Orthorhombic RbAgCoO2 from first principles

The starting structure is that of KNaMnO2 (Cccm), with Mn replaced by Co, K replaced by Rb, and Na replaced by Ag.

Method
VASP relaxed the atoms and the lattice in PBE+U, with PBE PAW potentials (O, Co, Rb_sv, Ag), a 520 eV cutoff, Gaussian smearing of 0.05 eV, U = 3.32 eV on Co d and 3×3×4 k-points along the computed cell's own vectors. r2SCAN was run once at that geometry, with no U, from the same starting spins. The spins are collinear and spin–orbit coupling is left out, so no moment has an orbital part. An atom's moment is the part within a sphere round it, so the atoms' moments needn't add up to the cell's. In a test, such moments on V to Ni lay typically 0.2 to 0.4 μB from measured ordered moments. In a test, a search of spin orders like the one below ended with antiparallel spins for three in four known antiferromagnets, and with parallel ones for seven in eight ferromagnets.

Computing times, on virtual CPUs of a shared Intel Xeon server
Method | k-points | Work | Runs | Total CPU time
PBE+U (VASP) | 3×3×4 | 1 cell of 20 atoms, relaxed | 6 | 2.3 h
r2SCAN (VASP) | 3×3×4 | 1 cell of 20 atoms, fixed geometry | 1 | 33 min
A total includes any relaxation, mostly from another method's geometry, and further runs for band edges, spin states, other properties or references, whose cells and meshes can differ.

A machine-learned potential finds that the relaxed structure, once disturbed, distorts and gains about 27 meV per atom or more. The PBE+U formation energy is against the pure elements, each relaxed by the same method but with no U on Co. It includes the fitted corrections of Wang et al. (2021) that the Materials Project uses: −0.687 eV for each O and −1.638 eV for each Co. In a test on known compounds, such values lay typically 0.05 eV per atom from measured enthalpies, and over 0.18 in one case of ten. It doesn't show whether the crystal is stable against other compounds.

Results
Property | Method and value
Net spin moment of the 20-atom cell | PBE+U gives 0.00 μB, r2SCAN gives 0.00 μB
Formation energy | PBE+U gives −0.969 eV/atom
Volume | PBE+U gives 16.76 Å³ per atom

In PBE+U the state given has antiparallel spins that cancel, and a gap at the computed k-points. Its spins started with sizes of 4 μB on Co. The crystal was first relaxed from a start with parallel spins, and two other patterns of signs were then tried at that geometry. The lower lay 48 meV per atom of Co below the first state, so it was relaxed in its turn and is the one given. The first had parallel spins, with a net moment of 12.06 μB for this cell. An order that wasn't tried may lie lower. The relaxation kept the symmetry of the atoms and their starting spins. Any distortions of under 0.02 Å were then averaged out.

Structure
The crystal is orthorhombic (Cccm). Its 20-atom cell in extended XYZ format, in Å:
20
Lattice="4.8232 -5.2375 0 4.8232 5.2375 0 0 0 6.6339" pbc="T T T"
O 4.823 3.065 1.658
O 4.823 3.065 4.975
O 4.823 -3.065 4.975
O 4.823 -3.065 1.658
O 6.951 1.143 0
O 2.695 -1.143 0
O 6.951 -1.143 3.317
O 2.695 1.143 3.317
Co 5.868 2.892 0
Co 5.868 -2.892 3.317
Co 3.779 -2.892 0
Co 3.779 2.892 3.317
Rb 2.412 -2.619 3.317
Rb 2.412 2.619 0
Rb 4.823 0 4.975
Rb 4.823 0 1.658
Ag 8.277 0 4.975
Ag 1.37 0 4.975
Ag 8.277 0 1.658
Ag 1.37 0 1.658

Spin moments in μB, in the same order of atoms:
PBE+U: 0.00 0.00 0.00 0.00 −0.02 0.02 −0.02 0.02 2.59 2.59 −2.59 −2.59 0.00 0.00 0.00 0.00 0.01 −0.01 0.01 −0.01
r2SCAN: 0.00 0.00 0.00 0.00 −0.02 0.02 −0.02 0.02 2.52 2.52 −2.52 −2.52 0.00 0.00 0.00 0.00 0.01 −0.01 0.01 −0.01